Crystal record: HfZrLi2 (P4mm)

This crystal was modelled from HfZrAg2 (P4mm) by replacing Ag by Li.

Method
We optimised the atoms and lattice with plane-wave r2SCAN in our DFT code, keeping the symmetry. For comparison we relaxed it with the hybrid HSE06 (our DFT code), PBEsol (our DFT code) and the machine-learned potential MACE-MPA-0.

Computing times, on virtual CPUs of a shared AMD EPYC server
Method | k-points | One run
r2SCAN (our DFT code) | 11×11×6 | 64 s on 1 CPU
PBEsol (our DFT code) | 11×11×6 | 35 s on 1 CPU
TASK (VASP) | 11×11×6 | not given
r2SCAN+SOC (our DFT code) | 11×11×6 | 93 s on 1 CPU
HSE06 (our DFT code) | 9×9×5 | 47 s on 4 CPUs
MACE-MPA-0 | n/a | under 1 s on 1 CPU
One run is the wall time to compute the 4-atom cell from scratch, at fixed geometry with those k-points, plus any analysis of its bands, orbitals and charges, which differs between methods.

The cell's proportions changed by 49% as it relaxed. The Fermi velocity is from interpolated bands, which at times puts it 10 to 20% too low. HSE06 tends to make a metal's bands too wide and its moments too large, so a GGA is often nearer to measurement. The density of states is a broadened average over interpolated bands, and can be 20% or more from the value at the Fermi level itself.

Properties
Formation energy (eV/atom): r2SCAN gives 0.102, HSE06 gives 0.088, PBEsol gives 0.101, MACE-MPA-0 gives 0.097
Volume per atom (Å³): r2SCAN gives 21.60, HSE06 gives 21.69, PBEsol gives 20.86, MACE-MPA-0 gives 21.34
Bulk modulus (GPa): HSE06 gives 36, PBEsol gives 33, MACE-MPA-0 gives 33
Density of states at E_F (states/eV per atom): r2SCAN gives 0.53, HSE06 gives 0.44, PBEsol gives 0.68
Shear modulus (GPa): HSE06 gives 24, PBEsol gives 21, MACE-MPA-0 gives 20
Debye temperature from elasticity (K): HSE06 gives 247, PBEsol gives 230, MACE-MPA-0 gives 227
Highest phonon at Γ (cm⁻¹): r2SCAN gives 341, HSE06 gives 339, PBEsol gives 342, MACE-MPA-0 gives 304
Mean Fermi velocity (10⁵ m/s): r2SCAN gives 3.2, HSE06 gives 3.4, PBEsol gives 2.7

It has no band gap in r2SCAN. It has none in HSE06 either.

Stability
At 0 K, r2SCAN finds no imaginary vibration at the zone centre. In r2SCAN it is unstable against its elements.

Structure
The crystal is tetragonal, P4mm (No. 99), with a = 3.131 Å, c = 8.812 Å. Its sites are Zr 1b (1/2, 1/2, 0.258); Li 1a (0, 0, 0.537), 1b (1/2, 1/2, 0.757); Hf 1a (0, 0, 0.023).